Relaxed structures: WTiC2

In WTiC2, one Ti atom in 8 was replaced by Zr or Ta. All runs used one cell of 32 atoms, in which the atoms and the lattice relaxed.

WTiC2 (Pmm2), relaxed in r2SCAN:
{"group": "Pmm2", "cell": {"a": 2.781, "b": 2.954, "c": 5.166}, "sites": [["C", "1a", 0, 0, 0.3443], ["C", "1b", 0, 0.5, 0.8241], ["Ti", "1c", 0.5, 0, 0.9903], ["W", "1d", 0.5, 0.5, 0.5079]]}

WTiC2 (Pmm2), relaxed in r2SCAN+SOC:
{"group": "Pmm2", "cell": {"a": 2.78, "b": 2.952, "c": 5.165}, "sites": [["C", "1a", 0, 0, 0.344], ["C", "1b", 0, 0.5, 0.8241], ["Ti", "1c", 0.5, 0, 0.9906], ["W", "1d", 0.5, 0.5, 0.5079]]}

WTiC2 (Pmm2), relaxed in HSE06:
{"group": "Pmm2", "cell": {"a": 2.773, "b": 2.941, "c": 5.142}, "sites": [["C", "1a", 0, 0, 0.3456], ["C", "1b", 0, 0.5, 0.8254], ["Ti", "1c", 0.5, 0, 0.9864], ["W", "1d", 0.5, 0.5, 0.5092]]}

WTiC2 (Pmm2), relaxed in HSE12s:
{"group": "Pmm2", "cell": {"a": 2.766, "b": 2.936, "c": 5.135}, "sites": [["C", "1a", 0, 0, 0.3453], ["C", "1b", 0, 0.5, 0.8258], ["Ti", "1c", 0.5, 0, 0.9861], ["W", "1d", 0.5, 0.5, 0.5095]]}

Zr substituting for Ti in WTiC2 (Pmm2), 1 in 8, relaxed in r2SCAN:
{"group": "Fmm2", "cell": {"a": 11.175, "b": 11.875, "c": 10.392}, "sites": [["C", "8d", 0.124, 0, 0.2038], ["C", "8d", 0.1278, 0, 0.6964], ["C", "16e", 0.1244, 0.2489, 0.7025], ["C", "16e", 0.1253, 0.1241, 0.4627], ["C", "16e", 0.1286, 0.1296, 0.9661], ["Ti", "4a", 0, 0, 0.3776], ["Ti", "8b", 0.25, 0.25, 0.3779], ["Ti", "8c", 0, 0.2461, 0.3836], ["Ti", "8d", 0.2429, 0, 0.3808], ["W", "8c", 0, 0.1269, 0.1227], ["W", "8c", 0, 0.1273, 0.6197], ["W", "16e", 0.2498, 0.1246, 0.1213], ["Zr", "4a", 0, 0, 0.8753]]}

Zr substituting for Ti in WTiC2 (Pmm2), 1 in 8, relaxed in PBEsol:
{"group": "Fmm2", "cell": {"a": 11.154, "b": 11.775, "c": 10.301}, "sites": [["C", "8d", 0.1242, 0, 0.2041], ["C", "8d", 0.128, 0, 0.6969], ["C", "16e", 0.1243, 0.2489, 0.7031], ["C", "16e", 0.1252, 0.1241, 0.4629], ["C", "16e", 0.1282, 0.13, 0.9665], ["Ti", "4a", 0, 0, 0.376], ["Ti", "8b", 0.25, 0.25, 0.3772], ["Ti", "8c", 0, 0.2463, 0.3803], ["Ti", "8d", 0.2437, 0, 0.3793], ["W", "8c", 0, 0.1265, 0.1239], ["W", "8c", 0, 0.1266, 0.62], ["W", "16e", 0.2499, 0.125, 0.1223], ["Zr", "4a", 0, 0, 0.8747]]}

Zr substituting for Ti in WTiC2 (Pmm2), 1 in 8, relaxed in r2SCAN+SOC:
{"group": "Fmm2", "cell": {"a": 11.17, "b": 11.868, "c": 10.393}, "sites": [["C", "8d", 0.1241, 0, 0.204], ["C", "8d", 0.1278, 0, 0.6967], ["C", "16e", 0.1244, 0.2489, 0.7028], ["C", "16e", 0.1253, 0.1241, 0.4627], ["C", "16e", 0.1286, 0.1296, 0.9662], ["Ti", "4a", 0, 0, 0.3777], ["Ti", "8b", 0.25, 0.25, 0.3776], ["Ti", "8c", 0, 0.2464, 0.3832], ["Ti", "8d", 0.243, 0, 0.3804], ["W", "8c", 0, 0.1268, 0.1228], ["W", "8c", 0, 0.1271, 0.6196], ["W", "16e", 0.2498, 0.1246, 0.1213], ["Zr", "4a", 0, 0, 0.8752]]}

Ta substituting for Ti in WTiC2 (Pmm2), 1 in 8, relaxed in r2SCAN:
{"group": "Fmm2", "cell": {"a": 11.155, "b": 11.83, "c": 10.34}, "sites": [["C", "8d", 0.1258, 0, 0.2031], ["C", "8d", 0.1264, 0, 0.7033], ["C", "16e", 0.1235, 0.1249, 0.4632], ["C", "16e", 0.1242, 0.1251, 0.963], ["C", "16e", 0.1258, 0.2499, 0.2025], ["Ta", "4a", 0, 0, 0.8714], ["Ti", "4a", 0, 0, 0.3747], ["Ti", "8b", 0.25, 0.25, 0.3847], ["Ti", "8c", 0, 0.2482, 0.874], ["Ti", "8d", 0.2453, 0, 0.3854], ["W", "8c", 0, 0.1246, 0.122], ["W", "8c", 0, 0.1261, 0.6222], ["W", "16e", 0.2499, 0.1249, 0.6207]]}

Ta substituting for Ti in WTiC2 (Pmm2), 1 in 8, relaxed in PBEsol:
{"group": "Fmm2", "cell": {"a": 11.139, "b": 11.729, "c": 10.243}, "sites": [["C", "8d", 0.1254, 0, 0.2034], ["C", "8d", 0.1262, 0, 0.704], ["C", "16e", 0.1244, 0.1248, 0.4633], ["C", "16e", 0.1249, 0.1253, 0.9631], ["C", "16e", 0.1255, 0.2498, 0.7032], ["Ta", "4a", 0, 0, 0.8739], ["Ti", "4a", 0, 0, 0.3762], ["Ti", "8b", 0.25, 0.25, 0.3793], ["Ti", "8c", 0, 0.2498, 0.3764], ["Ti", "8d", 0.2459, 0, 0.3801], ["W", "8c", 0, 0.1251, 0.1229], ["W", "8c", 0, 0.1259, 0.6222], ["W", "16e", 0.25, 0.1249, 0.622]]}

Ta substituting for Ti in WTiC2 (Pmm2), 1 in 8, relaxed in r2SCAN+SOC:
{"group": "Fmm2", "cell": {"a": 11.151, "b": 11.823, "c": 10.336}, "sites": [["C", "8d", 0.1257, 0, 0.2033], ["C", "8d", 0.1263, 0, 0.7036], ["C", "16e", 0.1237, 0.1248, 0.4632], ["C", "16e", 0.1243, 0.1251, 0.9629], ["C", "16e", 0.1258, 0.2499, 0.2027], ["Ta", "4a", 0, 0, 0.8723], ["Ti", "4a", 0, 0, 0.3753], ["Ti", "8b", 0.25, 0.25, 0.3838], ["Ti", "8c", 0, 0.2487, 0.8745], ["Ti", "8d", 0.2455, 0, 0.3842], ["W", "8c", 0, 0.1245, 0.122], ["W", "8c", 0, 0.126, 0.6222], ["W", "16e", 0.2499, 0.125, 0.6208]]}

Ta substituting for Ti in WTiC2 (Pmm2), 1 in 8, relaxed in HSE06:
{"group": "Fmm2", "cell": {"a": 11.108, "b": 11.776, "c": 10.312}, "sites": [["C", "8d", 0.1256, 0, 0.2031], ["C", "8d", 0.1264, 0, 0.7032], ["C", "16e", 0.1232, 0.1246, 0.4629], ["C", "16e", 0.1241, 0.1255, 0.9631], ["C", "16e", 0.1255, 0.2499, 0.7029], ["Ta", "4a", 0, 0, 0.87], ["Ti", "4a", 0, 0, 0.3738], ["Ti", "8b", 0.25, 0.25, 0.3874], ["Ti", "8c", 0, 0.2471, 0.8716], ["Ti", "8d", 0.2454, 0, 0.3876], ["W", "8c", 0, 0.1242, 0.1222], ["W", "8c", 0, 0.1257, 0.6217], ["W", "16e", 0.2498, 0.1252, 0.6201]]}

Ta substituting for Ti in WTiC2 (Pmm2), 1 in 8, relaxed in HSE12s:
{"group": "Fmm2", "cell": {"a": 11.082, "b": 11.757, "c": 10.295}, "sites": [["C", "8d", 0.1255, 0, 0.2032], ["C", "8d", 0.1263, 0, 0.703], ["C", "16e", 0.1233, 0.1245, 0.4628], ["C", "16e", 0.1242, 0.1256, 0.963], ["C", "16e", 0.1253, 0.25, 0.7028], ["Ta", "4a", 0, 0, 0.87], ["Ti", "4a", 0, 0, 0.3746], ["Ti", "8b", 0.25, 0.25, 0.3876], ["Ti", "8c", 0, 0.2466, 0.8718], ["Ti", "8d", 0.2455, 0, 0.3877], ["W", "8c", 0, 0.124, 0.1221], ["W", "8c", 0, 0.1256, 0.6218], ["W", "16e", 0.2498, 0.1253, 0.62]]}
